Relaxed structures: Yb2Eu2Bi2O

Biaxial strain was applied to Yb2Eu2Bi2O in the (001) plane. Positive strain is tensile. Indices refer to the conventional cell of the ordered crystal (I4/mmm). The atoms and the rest of the lattice relaxed, so that the only stress is the imposed one.

Yb2Eu2Bi2O (I4/mmm), spin-polarized, relaxed in PBEsol (VASP):
{"group": "I4/mmm", "cell": {"a": 4.661, "c": 16.51}, "sites": [["Bi", "4e", 0, 0, 0.3631], ["Eu", "4e", 0, 0, 0.1625], ["O", "2a", 0, 0, 0], ["Yb", "4c", 0, 0.5, 0]]}

Yb2Eu2Bi2O (I4/mmm), +1.5% biaxial strain in the (001) plane, spin-polarized, relaxed in PBEsol (VASP):
{"group": "I4/mmm", "cell": {"a": 4.731, "c": 16.388}, "sites": [["Bi", "4e", 0, 0, 0.3633], ["Eu", "4e", 0, 0, 0.1612], ["O", "2a", 0, 0, 0], ["Yb", "4c", 0, 0.5, 0]]}

Yb2Eu2Bi2O (I4/mmm), +3% biaxial strain in the (001) plane, spin-polarized, relaxed in PBEsol (VASP):
{"group": "I4/mmm", "cell": {"a": 4.801, "c": 16.284}, "sites": [["Bi", "4e", 0, 0, 0.3636], ["Eu", "4e", 0, 0, 0.1601], ["O", "2a", 0, 0, 0], ["Yb", "4c", 0, 0.5, 0]]}

Yb2Eu2Bi2O (I4/mmm), +4.5% biaxial strain in the (001) plane, spin-polarized, relaxed in PBEsol (VASP):
{"group": "I4/mmm", "cell": {"a": 4.871, "c": 16.182}, "sites": [["Bi", "4e", 0, 0, 0.364], ["Eu", "4e", 0, 0, 0.1592], ["O", "2a", 0, 0, 0], ["Yb", "4c", 0, 0.5, 0]]}

Yb2Eu2Bi2O (I4/mmm), +4.5% biaxial strain in the (001) plane, other dimensions held, spin-polarized, relaxed in PBEsol (VASP):
{"group": "I4/mmm", "cell": {"a": 4.871, "c": 16.51}, "sites": [["Bi", "4e", 0, 0, 0.3644], ["Eu", "4e", 0, 0, 0.1591], ["O", "2a", 0, 0, 0], ["Yb", "4c", 0, 0.5, 0]]}
